Monoclinic Ba2SrIn2AsP3 from first principles

Ba2SrIn2AsP3 was derived from Ba2SrIn2As4 (C2/m) by replacing 75% of the As by P in an ordered pattern.

Method
We optimised the atoms and lattice with plane-wave HSE06 in VASP, keeping the symmetry. For comparison we relaxed it with r2SCAN (VASP) and the machine-learned potential MACE-MPA-0+D3(BJ).

Computing times, on virtual CPUs of a shared AMD EPYC server
Method | k-points | One run
HSE06 (VASP) | 3×2×3 | 22 min on 16 CPUs
r2SCAN (VASP) | 6×4×6 | 3.3 min on 8 CPUs
MACE-MPA-0+D3(BJ) | n/a | under 1 s on 1 CPU
One run is the wall time to compute the 9-atom cell from scratch, at fixed geometry with those k-points, plus any analysis of its bands, orbitals and charges, which differs between methods. Semilocal runs correct the energies, forces and stresses of HSE06 (VASP) for a coarse k-mesh, and a single run's time leaves them out.

The formation energy's elemental references include orthorhombic P. The HSE06 k-mesh is coarse, which can put its gap about 0.1 eV off.

Structure
The crystal is monoclinic (Cm). Its primitive cell in POSCAR format:
Ba2SrIn2AsP3
1.0
-4.2654 0 0
0 -2.5038 7.3607
2.1327 8.2309 -0.0321
P As Sr In Ba
3 1 1 2 2
Direct
0.2148 0.1986 0.4295
0.786 0.805 0.5719
0.473 0.265 0.946
0.5241 0.7298 0.0481
0.0001 0.0049 0.0002
0.3318 0.013 0.6636
0.67 0.9896 0.34
0.1246 0.5437 0.2492
0.8757 0.4504 0.7515

Stability
At 0 K, MACE-MPA-0+D3(BJ) finds no imaginary vibration in a supercell of 18 atoms. Its HSE06 energy of mixing from Ba2SrIn2As4 and Ba2SrIn2P4 in the C2/m structure is +6 meV/atom.

Properties
Property | Method and value
Band gap (eV) | HSE06 gives 0.94, r2SCAN gives 0.57
Formation energy (eV/atom) | HSE06 gives −0.923, r2SCAN gives −1.000, MACE-MPA-0+D3(BJ) gives −0.811
Volume per atom (Å³) | HSE06 gives 28.68, r2SCAN gives 28.85, MACE-MPA-0+D3(BJ) gives 28.21
Bulk modulus (GPa) | MACE-MPA-0+D3(BJ) gives 45
Harmonic-mean electron mass (m_e) | r2SCAN gives 0.310

In HSE06 the gap is nearly direct. PBEsol in the program VASP disagrees on the band gap, giving 0.11 eV.